Relaxed structures: MnFe2Pt2Co7

Shear strain was applied to MnFe2Pt2Co7 between [100] and [010]. The strain is the decrease of the right angle between them, in hundredths of a radian. Indices refer to the conventional cell of the ordered crystal (Pmm2). On the tetragonal axes of the simpler crystal in which Co and Pt aren't told apart, [010] is of the type <100> and [100] is of the type <100>. Only the atoms relaxed in the strained cells.

MnFe2Pt2Co7 (Pmm2), +1.5% shear strain between [100] and [010], spin-polarized, relaxed in PBE:
{"group": "P2", "cell": {"a": 3.673, "b": 10.745, "c": 3.696, "beta": 90.86}, "sites": [["Co", "1b", 0, 0.1464, 0.5], ["Co", "1b", 0, 0.5172, 0.5], ["Co", "1b", 0, 0.8391, 0.5], ["Co", "1c", 0.5, 0.1469, 0], ["Co", "1c", 0.5, 0.8396, 0], ["Co", "1d", 0.5, 0.6829, 0.5], ["Co", "1d", 0.5, 0.9935, 0.5], ["Fe", "1a", 0, 0.6821, 0], ["Fe", "1a", 0, 0.9938, 0], ["Mn", "1a", 0, 0.3229, 0], ["Pt", "1c", 0.5, 0.5117, 0], ["Pt", "1d", 0.5, 0.3238, 0.5]]}

MnFe2Pt2Co7 (Pmm2), +3% shear strain between [100] and [010], spin-polarized, relaxed in PBE:
{"group": "P2", "cell": {"a": 3.673, "b": 10.745, "c": 3.697, "beta": 91.72}, "sites": [["Co", "1b", 0, 0.1463, 0.5], ["Co", "1b", 0, 0.5172, 0.5], ["Co", "1b", 0, 0.8391, 0.5], ["Co", "1c", 0.5, 0.1468, 0], ["Co", "1c", 0.5, 0.8397, 0], ["Co", "1d", 0.5, 0.683, 0.5], ["Co", "1d", 0.5, 0.9935, 0.5], ["Fe", "1a", 0, 0.6822, 0], ["Fe", "1a", 0, 0.9938, 0], ["Mn", "1a", 0, 0.3229, 0], ["Pt", "1c", 0.5, 0.5117, 0], ["Pt", "1d", 0.5, 0.3238, 0.5]]}

MnFe2Pt2Co7 (Pmm2), +4.5% shear strain between [100] and [010], spin-polarized, relaxed in PBE:
{"group": "P2", "cell": {"a": 3.673, "b": 10.745, "c": 3.697, "beta": 92.58}, "sites": [["Co", "1b", 0, 0.1462, 0.5], ["Co", "1b", 0, 0.5173, 0.5], ["Co", "1b", 0, 0.8392, 0.5], ["Co", "1c", 0.5, 0.1467, 0], ["Co", "1c", 0.5, 0.8397, 0], ["Co", "1d", 0.5, 0.683, 0.5], ["Co", "1d", 0.5, 0.9935, 0.5], ["Fe", "1a", 0, 0.6823, 0], ["Fe", "1a", 0, 0.9938, 0], ["Mn", "1a", 0, 0.3229, 0], ["Pt", "1c", 0.5, 0.5117, 0], ["Pt", "1d", 0.5, 0.3238, 0.5]]}
